Crystal record: Cr6Fe11C5 (C2/m)

The starting structure is that of Mo6Fe11C5 (C2/m), with Mo replaced by Cr.

Method
VASP relaxed the atoms and the lattice in PBE, with PBE PAW potentials (C, Cr_pv, Fe_pv), a 520 eV cutoff, Gaussian smearing of 0.1 eV and 5×5×5 k-points along the computed cell's own vectors. The spins are collinear and spin–orbit coupling is left out, so no moment has an orbital part. An atom's moment is the part within a sphere round it, so the atoms' moments needn't add up to the cell's. In a test, such moments on V to Ni lay typically 0.2 to 0.4 μB from measured ordered moments. In a test, a search of spin orders like the one below ended with antiparallel spins for three in four known antiferromagnets, and with parallel ones for seven in eight ferromagnets.

Computing times, on virtual CPUs of a shared server
Method | k-points | Work | Runs | Total CPU time
PBE (VASP) | 5×5×5 | 1 cell of 22 atoms, relaxed | 13 | 22 h
A total includes any relaxation, mostly from another method's geometry, and further runs for band edges, spin states, other properties or references, whose cells and meshes can differ.

The PBE formation energy is against the pure elements, each relaxed by the same method, and has no fitted corrections. In a test on known compounds, such values lay typically 0.05 eV per atom from measured enthalpies, and over 0.18 in one case of ten.

Structure
The crystal is monoclinic, C2/m (No. 12), with a = 10.352 Å, b = 7.374 Å, c = 6.281 Å, β = 119.4°. These and the sites are of the conventional cell, and the computed one has 22 atoms.

Element | Site | Position | Spin moment in PBE (μB)
C | 8j | 0.2975, 0.2435, 0.2890 | −0.03
C | 2a | 0, 0, 0 | 0.03
Cr | 8j | 0.3866, 0.2979, 0.0398 | 0.04
Cr | 4i | 0.3869, 0, 0.2823 | 0.14
Fe | 8j | 0.1394, 0.3365, 0.3714 | 0.60
Fe | 4i | 0.7673, 0, 0.2039 | 0.71
Fe | 4i | 0.1404, 0, 0.3294 | −1.51
Fe | 4h | 0, 0.1597, 1/2 | 1.05
Fe | 2b | 0, 1/2, 0 | −1.07

Results
Property | Method and value
Net spin moment of the 22-atom cell | PBE gives 2.16 μB
Formation energy | PBE gives 0.027 eV/atom
Volume | PBE gives 9.49 Å³ per atom

In PBE the state given has antiparallel spins that don't cancel, and no gap or one of under 0.1 eV. Its spins started with sizes of 3 μB on some of the Fe. The crystal was first relaxed from a start with parallel spins, and two other patterns of signs were then tried at that geometry. The lower lay 2 meV per atom of Fe below the first state, so it was relaxed in its turn and is the one given. The first had antiparallel spins that don't cancel, with a net moment of 3.11 μB for this cell. So small a difference leaves the true order open. The relaxation kept the symmetry of the atoms and their starting spins. Any distortions of under 0.02 Å were then averaged out.

As the formation energy is positive, the crystal is unstable against its elements in this method.